Relaxed structures: RuAl3

Biaxial strain was applied to RuAl3 in the (11-20) plane. Positive strain is tensile. The atoms and the rest of the lattice relaxed, so that the only stress is the imposed one.

RuAl3 (P63/mmc), -2% biaxial strain in the (11-20) plane, relaxed in r2SCAN (VASP):
{"group": "Cmcm", "cell": {"a": 4.257, "b": 7.139, "c": 7.789}, "sites": [["Al", "4c", 0, 0.0013, 0.75], ["Al", "8f", 0, 0.3319, 0.0785], ["Ru", "4c", 0, 0.3373, 0.75]]}

RuAl3 (P63/mmc), -2% biaxial strain in the (11-20) plane, relaxed in PBEsol (VASP):
{"group": "Cmcm", "cell": {"a": 4.259, "b": 7.138, "c": 7.772}, "sites": [["Al", "4c", 0, 0.0016, 0.75], ["Al", "8f", 0, 0.3317, 0.0781], ["Ru", "4c", 0, 0.3379, 0.75]]}

RuAl3 (P63/mmc), -1% biaxial strain in the (11-20) plane, relaxed in r2SCAN (VASP):
{"group": "Cmcm", "cell": {"a": 4.231, "b": 7.212, "c": 7.868}, "sites": [["Al", "4c", 0, 0.0007, 0.75], ["Al", "8f", 0, 0.3327, 0.0787], ["Ru", "4c", 0, 0.3354, 0.75]]}

RuAl3 (P63/mmc), -1% biaxial strain in the (11-20) plane, relaxed in PBEsol (VASP):
{"group": "Cmcm", "cell": {"a": 4.233, "b": 7.211, "c": 7.851}, "sites": [["Al", "4c", 0, 0.0009, 0.75], ["Al", "8f", 0, 0.3326, 0.0783], ["Ru", "4c", 0, 0.3357, 0.75]]}

RuAl3 (P63/mmc), +1% biaxial strain in the (11-20) plane, relaxed in r2SCAN (VASP):
{"group": "Cmcm", "cell": {"a": 4.179, "b": 7.358, "c": 8.027}, "sites": [["Al", "4c", 0, 0.0008, 0.75], ["Al", "8f", 0, 0.3339, 0.579], ["Ru", "4c", 0, 0.331, 0.25]]}

RuAl3 (P63/mmc), +1% biaxial strain in the (11-20) plane, relaxed in PBEsol (VASP):
{"group": "Cmcm", "cell": {"a": 4.177, "b": 7.356, "c": 8.01}, "sites": [["Al", "4c", 0, 0.001, 0.75], ["Al", "8f", 0, 0.334, 0.5786], ["Ru", "4c", 0, 0.3306, 0.25]]}

RuAl3 (P63/mmc), +2% biaxial strain in the (11-20) plane, relaxed in r2SCAN (VASP):
{"group": "Cmcm", "cell": {"a": 4.152, "b": 7.43, "c": 8.107}, "sites": [["Al", "4c", 0, 0.0018, 0.75], ["Al", "8f", 0, 0.3345, 0.5792], ["Ru", "4c", 0, 0.3284, 0.25]]}

RuAl3 (P63/mmc), +2% biaxial strain in the (11-20) plane, relaxed in PBEsol (VASP):
{"group": "Cmcm", "cell": {"a": 4.148, "b": 7.429, "c": 8.089}, "sites": [["Al", "4c", 0, 0.0023, 0.75], ["Al", "8f", 0, 0.3347, 0.5786], ["Ru", "4c", 0, 0.3275, 0.25]]}

RuAl3 (P63/mmc), +2% biaxial strain in the (11-20) plane, other dimensions held, relaxed in r2SCAN (VASP):
{"group": "Cmcm", "cell": {"a": 4.206, "b": 7.43, "c": 8.107}, "sites": [["Al", "4c", 0, 0.0011, 0.75], ["Al", "8f", 0, 0.334, 0.5791], ["Ru", "4c", 0, 0.3304, 0.25]]}

RuAl3 (P63/mmc), +2% biaxial strain in the (11-20) plane, other dimensions held, relaxed in PBEsol (VASP):
{"group": "Cmcm", "cell": {"a": 4.205, "b": 7.429, "c": 8.089}, "sites": [["Al", "4c", 0, 0.0013, 0.75], ["Al", "8f", 0, 0.334, 0.5786], ["Ru", "4c", 0, 0.33, 0.25]]}
